Tetragonal Mo3GeSi2 from first principles

This crystal was modelled from Ru3GeSi2 (P4/mmm; itself made from RuSi by substitution) by replacing Ru by Mo.

Our DFT code relaxed the cell in r2SCAN, with our DFT code's soft PAW datasets, plane waves to 500 eV, Gaussian smearing of 0.1 eV. A copy was also relaxed with PBEsol (our DFT code).

Computing times, on virtual CPUs of a shared AMD EPYC server
Method | k-points | One run
r2SCAN (our DFT code) | 14×14×5 | 42 s on 1 CPU
PBEsol (our DFT code) | 14×14×5 | 28 s on 1 CPU
TM (VASP) | 14×14×5 | not given
HSE06 (our DFT code) | 11×11×4 | 31 s on 4 CPUs
PBEsol+DMFT (w2dynamics) | 16×16×6 | not given
One run is the wall time to compute the 6-atom cell from scratch, at fixed geometry with those k-points, plus any analysis of its bands, orbitals and charges, which differs between methods. DMFT's k-points and times are for primitive cells, which can have fewer atoms, and one run covers its bands and all the iterations of its loop.

A machine-learned potential finds that this structure, once disturbed, distorts and gains at least 11 meV per atom. The plasma energy is the unscreened one, from the bands' slopes on the Fermi surface, which was sampled on a fine grid of its own, and not on the k-mesh. It is not the plasmon's energy, which is shifted by transitions between bands. Among metals that have been measured, Drude fits to optical data mostly come within 10% of such values for simple and noble metals. They are up to about 40% lower for transition metals and their compounds, and lower still for strongly correlated ones. The mean over directions is a root mean square. The product ρλ of resistivity and mean free path follows from the Fermi surface alone, which was sampled on a fine grid of its own, and not on the k-mesh. It assumes one mean free path λ for all electrons, and gives neither ρ nor λ by itself. The smaller it is, the less resistivity a thin film's or wire's surfaces add. As a guide to real films it is rough: among metals that have been measured, fits to resistivity against thickness match it for some, and are larger for most, at times tenfold. The mean over directions is a harmonic one.

{"space_group": "P4/mmm (No. 123)", "abc_angstrom": [3.054, 3.054, 9.188], "angles": [90, 90, 90], "sites": [["Si", "2h", 0.5, 0.5, 0.3389], ["Ge", "1c", 0.5, 0.5, 0], ["Mo", "2g", 0, 0, 0.1764], ["Mo", "1b", 0, 0, 0.5]]}

At 0 K, PBEsol finds no imaginary vibration at the zone centre, though the machine-learned potential PET-MAD-S 1.6 finds it unstable, with imaginary vibration in a supercell of 24 atoms (down to 84i cm⁻¹). In r2SCAN it is unstable against its elements.

Property | Method and value
Formation energy (eV/atom) | r2SCAN gives 0.037, PBEsol gives −0.108
Volume per atom (Å³) | r2SCAN gives 14.28, PBEsol gives 14.11
Drude plasma energy (mean over directions), in eV | r2SCAN gives 6.86, PBEsol gives 6.87
Resistivity times mean free path, ρλ (mean over directions), in 10⁻¹⁶ Ω m² | r2SCAN gives 5.49, PBEsol gives 5.40

It has no band gap in r2SCAN, and the states at the Fermi level are mainly Mo d. It has none in HSE06 either. Dynamical mean-field theory (PBEsol+DMFT in w2dynamics; U = 3.2 eV and J = 0.53 eV on Mo d) describes the paramagnet at 600 K. Such results depend on U and J. The paramagnet is a Fermi liquid. It has a mass enhancement of 1.2 and no large unscreened d moment.